Tetragonal Hf8In from first principles

This crystal was derived from Ti8In (I4/mmm) by replacing Ti by Sc, then replacing Sc by Hf.

How was it computed?
Our DFT code relaxed the cell in r2SCAN, with our DFT code's soft PAW datasets, plane waves to 500 eV, Gaussian smearing of 0.1 eV. A copy was also relaxed with the hybrid HSE06 (our DFT code), PBEsol (our DFT code) and the machine-learned potential MACE-MPA-0.

Computing times, on virtual CPUs of a shared AMD EPYC server
Method | k-points | One run
r2SCAN (our DFT code) | 7×7×7 | 85 s on 1 CPU
PBEsol (our DFT code) | 7×7×7 | 51 s on 1 CPU
r2SCAN+SOC (our DFT code) | 7×7×7 | 76 s on 4 CPUs
r2SCAN-L (VASP) | 7×7×7 | not given
HSE06 (our DFT code) | 7×7×7 | 43 s on 16 CPUs
MACE-MPA-0 | n/a | under 1 s on 1 CPU
One run is the wall time to compute the 9-atom cell from scratch, at fixed geometry with those k-points, plus any analysis of its bands, orbitals and charges, which differs between methods.

HSE06 tends to make a metal's bands too wide and its moments too large, so a GGA is often nearer to measurement. The density of states is a broadened average over interpolated bands, and can be 20% or more from the value at the Fermi level itself.

Where are the atoms?
The crystal is tetragonal (I4/mmm). Its primitive cell in POSCAR format:
Hf8In
1.0
-4.7895 4.7895 2.1758
4.7895 -4.7895 2.1758
4.7895 4.7895 -2.1758
Hf In
8 1
Direct
0.331 0.331 0.6619
0.669 0.669 0.3381
0.331 0.669 0
0.669 0.331 0
0 0.3358 0.3358
0 0.6642 0.6642
0.3358 0 0.3358
0.6642 0 0.6642
0 0 0

What does the calculation predict?
Property | r2SCAN | HSE06 | PBEsol | MACE-MPA-0
Formation energy (eV/atom) | −0.063 | −0.044 | −0.065 | −0.040
Volume per atom (Å³) | 22.18 | 22.60 | 21.42 | 22.15
Bulk modulus (GPa) | n/a | n/a | 109 | 113
Density of states within 0.4 eV of E_F (states/eV per atom) | 0.94 | 0.70 | 1.03 | n/a
Shear modulus (GPa) | n/a | n/a | 54 | 42
Debye temperature from elasticity (K) | n/a | n/a | 241 | 214

It has no band gap in r2SCAN, and the states at the Fermi level are mainly Hf d. It has none in HSE06 either.

What is known of its stability?
At 0 K, r2SCAN finds no imaginary vibration at the zone centre.